Relaxed structures: LiPdAl2

In LiPdAl2, one Li atom in 8 was replaced by Mn or Ag. All runs used one cell of 32 atoms, in which the atoms and the lattice relaxed.

LiPdAl2 (Fm-3m), relaxed in r2SCAN (VASP):
{"group": "Fm-3m", "cell": {"a": 6.058}, "sites": [["Al", "8c", 0.25, 0.25, 0.25], ["Li", "4a", 0, 0, 0], ["Pd", "4b", 0, 0, 0.5]]}

LiPdAl2 (Fm-3m), relaxed in BLYP (SIESTA):
{"group": "Fm-3m", "cell": {"a": 6.223}, "sites": [["Al", "8c", 0.25, 0.25, 0.25], ["Li", "4a", 0, 0, 0], ["Pd", "4b", 0, 0, 0.5]]}

Mn substituting for Li in LiPdAl2 (Fm-3m), 1 in 8, relaxed in r2SCAN (VASP):
{"group": "Fm-3m", "cell": {"a": 12.086}, "sites": [["Al", "32f", 0.1217, 0.1217, 0.1217], ["Al", "32f", 0.1251, 0.1251, 0.3749], ["Li", "4b", 0, 0, 0.5], ["Li", "24d", 0, 0.25, 0.25], ["Mn", "4a", 0, 0, 0], ["Pd", "8c", 0.25, 0.25, 0.25], ["Pd", "24e", 0, 0, 0.2515]]}

Mn substituting for Li in LiPdAl2 (Fm-3m), 1 in 8, relaxed in PBEsol (VASP):
{"group": "Fm-3m", "cell": {"a": 12.063}, "sites": [["Al", "32f", 0.1218, 0.1218, 0.1218], ["Al", "32f", 0.1252, 0.1252, 0.3748], ["Li", "4b", 0, 0, 0.5], ["Li", "24d", 0, 0.25, 0.25], ["Mn", "4a", 0, 0, 0], ["Pd", "8c", 0.25, 0.25, 0.25], ["Pd", "24e", 0, 0, 0.2514]]}

Mn substituting for Li in LiPdAl2 (Fm-3m), 1 in 8, relaxed in LDA (GPAW):
{"group": "Fm-3m", "cell": {"a": 11.962}, "sites": [["Al", "32f", 0.1217, 0.1217, 0.1217], ["Al", "32f", 0.1253, 0.1253, 0.3747], ["Li", "4b", 0, 0, 0.5], ["Li", "24d", 0, 0.25, 0.25], ["Mn", "4a", 0, 0, 0], ["Pd", "8c", 0.25, 0.25, 0.25], ["Pd", "24e", 0, 0, 0.2515]]}

Mn substituting for Li in LiPdAl2 (Fm-3m), 1 in 8, relaxed in rSCAN (VASP):
{"group": "Fm-3m", "cell": {"a": 12.084}, "sites": [["Al", "32f", 0.1216, 0.1216, 0.1216], ["Al", "32f", 0.1251, 0.1251, 0.3749], ["Li", "4b", 0, 0, 0.5], ["Li", "24d", 0, 0.25, 0.25], ["Mn", "4a", 0, 0, 0], ["Pd", "8c", 0.25, 0.25, 0.25], ["Pd", "24e", 0, 0, 0.2516]]}

Mn substituting for Li in LiPdAl2 (Fm-3m), 1 in 8, relaxed in BLYP (SIESTA):
{"group": "Fm-3m", "cell": {"a": 12.421}, "sites": [["Al", "32f", 0.1206, 0.1206, 0.1206], ["Al", "32f", 0.1255, 0.1255, 0.3745], ["Li", "4b", 0, 0, 0.5], ["Li", "24d", 0, 0.25, 0.25], ["Mn", "4a", 0, 0, 0], ["Pd", "8c", 0.25, 0.25, 0.25], ["Pd", "24e", 0, 0, 0.2536]]}

Ag substituting for Li in LiPdAl2 (Fm-3m), 1 in 8, relaxed in r2SCAN (VASP):
{"group": "Fm-3m", "cell": {"a": 12.162}, "sites": [["Ag", "4a", 0, 0, 0], ["Al", "32f", 0.125, 0.125, 0.375], ["Al", "32f", 0.1268, 0.1268, 0.1268], ["Li", "4b", 0, 0, 0.5], ["Li", "24d", 0, 0.25, 0.25], ["Pd", "8c", 0.25, 0.25, 0.25], ["Pd", "24e", 0, 0, 0.2528]]}

Ag substituting for Li in LiPdAl2 (Fm-3m), 1 in 8, relaxed in PBEsol (VASP):
{"group": "Fm-3m", "cell": {"a": 12.138}, "sites": [["Ag", "4a", 0, 0, 0], ["Al", "32f", 0.125, 0.125, 0.375], ["Al", "32f", 0.1267, 0.1267, 0.1267], ["Li", "4b", 0, 0, 0.5], ["Li", "24d", 0, 0.25, 0.25], ["Pd", "8c", 0.25, 0.25, 0.25], ["Pd", "24e", 0, 0, 0.2526]]}

Ag substituting for Li in LiPdAl2 (Fm-3m), 1 in 8, relaxed in LDA (GPAW):
{"group": "Fm-3m", "cell": {"a": 12.036}, "sites": [["Ag", "4a", 0, 0, 0], ["Al", "32f", 0.125, 0.125, 0.375], ["Al", "32f", 0.1267, 0.1267, 0.1267], ["Li", "4b", 0, 0, 0.5], ["Li", "24d", 0, 0.25, 0.25], ["Pd", "8c", 0.25, 0.25, 0.25], ["Pd", "24e", 0, 0, 0.2527]]}

Ag substituting for Li in LiPdAl2 (Fm-3m), 1 in 8, relaxed in rSCAN (VASP):
{"group": "Fm-3m", "cell": {"a": 12.157}, "sites": [["Ag", "4a", 0, 0, 0], ["Al", "32f", 0.125, 0.125, 0.375], ["Al", "32f", 0.1268, 0.1268, 0.1268], ["Li", "4b", 0, 0, 0.5], ["Li", "24d", 0, 0.25, 0.25], ["Pd", "8c", 0.25, 0.25, 0.25], ["Pd", "24e", 0, 0, 0.2528]]}

Ag substituting for Li in LiPdAl2 (Fm-3m), 1 in 8, relaxed in BLYP (SIESTA):
{"group": "Fm-3m", "cell": {"a": 12.499}, "sites": [["Ag", "4a", 0, 0, 0], ["Al", "32f", 0.125, 0.125, 0.375], ["Al", "32f", 0.1266, 0.1266, 0.1266], ["Li", "4b", 0, 0, 0.5], ["Li", "24d", 0, 0.25, 0.25], ["Pd", "8c", 0.25, 0.25, 0.25], ["Pd", "24e", 0, 0, 0.2542]]}
